Trigonal PbSnHg2Se4 from first principles

PbSnHg2Se4 was modelled from PbSnZn2Te4 (R3m; itself made from PbTe by substitution) by replacing Te by Se, then replacing Zn by Hg.

VASP relaxed the cell in r2SCAN, with PBE PAW potentials (Se, Sn_d, Hg, Pb_d), a 450 eV cutoff, Gaussian smearing of 0.1 eV. A copy was also relaxed with PBEsol (VASP) and the machine-learned potential PET-OMat-S.

Computing times, on virtual CPUs of a shared Intel Xeon server
Method | k-points | One run
r2SCAN (VASP) | 10×10×10 | 4 min on 12 CPUs
PBEsol (VASP) | 10×10×10 | 3.4 min on 2 CPUs
HSE06 (VASP) | 6×6×6 | 70 min on 16 CPUs
PET-OMat-S | n/a | under 1 s on 1 CPU
One run is the wall time to compute the 8-atom cell from scratch, at fixed geometry with those k-points, plus any analysis of its bands, orbitals and charges, which differs between methods.

A machine-learned potential finds that this structure, once disturbed, distorts and gains at least 52 meV per atom. The density of states is a broadened average over interpolated bands, and can be 20% or more from the value at the Fermi level itself.

The crystal is trigonal (R3m). Its primitive cell in POSCAR format:
PbSnHg2Se4
1.0
-4.195 0 0
2.0975 -3.633 0
2.0975 1.211 13.5809
Hg Sn Se Pb
2 1 4 1
Direct
0.2463 0.6232 0.8695
0.7589 0.8794 0.6383
0.7427 0.3713 0.114
0.9936 0.9968 0.9904
0.5014 0.2507 0.7522
0.0086 0.5043 0.513
0.4929 0.7465 0.2394
0.2555 0.1278 0.3833

Formation energy (eV/atom): r2SCAN gives −0.332, PBEsol gives −0.304, PET-OMat-S gives −0.269
Volume per atom (Å³): r2SCAN gives 25.87, PBEsol gives 24.96, PET-OMat-S gives 26.64
Density of states at E_F (states/eV per atom): r2SCAN gives 0.20, PBEsol gives 0.20

It has no band gap in r2SCAN.

At 0 K, PET-OMat-S finds it unstable, with imaginary vibration at the zone centre (down to 49i cm⁻¹).